Relaxed structures: Cu2SiS3

The outermost plane of S on both faces of a (010) film of Cu2SiS3 was replaced by O, Se or Te. The film has 12 atoms in its cell. They relaxed, at the in-plane lattice that an earlier step gave it.

A (010) film of Cu2SiS3, about 11 Å thick (on the ordered crystal's own axes), relaxed in PBEsol (our DFT code):
12
Lattice="3.6336 0 0 0 5.2031 0 0 0 21.9966" pbc="T T F"
S 1.817 1.322 6.447
Cu 0 0.284 7.154
Si 1.817 2.33 8.269
S 0 3.667 8.332
Cu 0 5.169 10.027
S 1.817 1.276 10.101
S 0 3.877 11.895
Cu 1.817 2.567 11.969
S 1.817 1.066 13.664
Si 0 4.932 13.728
Cu 1.817 2.886 14.842
S 0 3.923 15.55

A (010) film of Cu2SiS3, about 11 Å thick (on the ordered crystal's own axes), relaxed in r2SCAN (VASP):
12
Lattice="3.6336 0 0 0 5.2031 0 0 0 21.9966" pbc="T T F"
S 1.817 1.356 6.4
Cu 0 0.24 7.026
Si 1.817 2.341 8.226
S 0 3.673 8.299
S 1.817 1.288 10.044
Cu 0 5.15 10.049
Cu 1.817 2.549 11.948
S 0 3.889 11.952
S 1.817 1.071 13.698
Si 0 4.942 13.771
Cu 1.817 2.842 14.97
S 0 3.958 15.596

A (010) film of Cu2SiS3, about 11 Å thick (on the ordered crystal's own axes), with O for the outermost S, relaxed in PBEsol (our DFT code):
12
Lattice="3.6336 0 0 0 5.2031 0 0 0 22.1033" pbc="T T F"
O 1.817 1.274 7.102
Cu 0 0.451 7.36
S 0 3.639 8.244
Si 1.817 2.283 8.366
Cu 0 5.137 10.011
S 1.817 1.265 10.214
S 0 3.866 11.889
Cu 1.817 2.535 12.092
Si 0 4.885 13.737
S 1.817 1.037 13.859
Cu 1.817 3.052 14.743
O 0 3.875 15.002

A (010) film of Cu2SiS3, about 11 Å thick (on the ordered crystal's own axes), with O for the outermost S, relaxed in r2SCAN (VASP):
12
Lattice="3.6336 0 0 0 5.2031 0 0 0 22.1033" pbc="T T F"
O 1.817 1.289 7.069
Cu 0 0.414 7.247
S 0 3.631 8.209
Si 1.817 2.289 8.327
Cu 0 5.133 10.005
S 1.817 1.292 10.17
S 0 3.894 11.933
Cu 1.817 2.532 12.099
Si 0 4.89 13.776
S 1.817 1.029 13.894
Cu 1.817 3.016 14.856
O 0 3.891 15.035

A (010) film of Cu2SiS3, about 11 Å thick (on the ordered crystal's own axes), with Se for the outermost S, relaxed in PBEsol (our DFT code):
12
Lattice="3.6336 0 0 0 5.2031 0 0 0 22.1033" pbc="T T F"
Se 1.817 1.37 6.295
Cu 0 0.215 7.189
Si 1.817 2.334 8.3
S 0 3.669 8.433
S 1.817 1.277 10.134
Cu 0 5.183 10.107
Cu 1.817 2.581 11.996
S 0 3.879 11.969
S 1.817 1.067 13.67
Si 0 4.936 13.804
Cu 1.817 2.816 14.914
Se 0 3.972 15.808

A (010) film of Cu2SiS3, about 11 Å thick (on the ordered crystal's own axes), with Se for the outermost S, relaxed in r2SCAN (VASP):
12
Lattice="3.6336 0 0 0 5.2031 0 0 0 22.1033" pbc="T T F"
Se 1.817 1.414 6.242
Cu 0 0.151 7.018
Si 1.817 2.352 8.257
S 0 3.685 8.387
S 1.817 1.287 10.072
Cu 0 5.159 10.132
Cu 1.817 2.558 11.971
S 0 3.889 12.031
S 1.817 1.083 13.716
Si 0 4.954 13.846
Cu 1.817 2.753 15.086
Se 0 4.015 15.861

A (010) film of Cu2SiS3, about 11 Å thick (on the ordered crystal's own axes), with Te for the outermost S, relaxed in PBEsol (our DFT code):
12
Lattice="3.6336 0 0 0 5.2031 0 0 0 22.1033" pbc="T T F"
Te 1.817 1.429 6.01
Cu 0 0.068 7.014
Si 1.817 2.39 8.299
S 0 3.692 8.465
S 1.817 1.277 10.103
Cu 0 5.191 10.145
Cu 1.817 2.59 11.958
S 0 3.879 12
S 1.817 1.091 13.638
Si 0 4.991 13.804
Cu 1.817 2.67 15.089
Te 0 4.031 16.093

A (010) film of Cu2SiS3, about 11 Å thick (on the ordered crystal's own axes), with Te for the outermost S, relaxed in r2SCAN (VASP):
12
Lattice="3.6336 0 0 0 5.2031 0 0 0 22.1033" pbc="T T F"
Te 1.817 1.457 5.963
Cu 0 0.017 6.878
Si 1.817 2.403 8.261
S 0 3.706 8.418
S 1.817 1.289 10.05
Cu 0 5.175 10.164
Cu 1.817 2.574 11.939
S 0 3.891 12.053
S 1.817 1.104 13.685
Si 0 5.005 13.842
Cu 1.817 2.619 15.225
Te 0 4.059 16.141
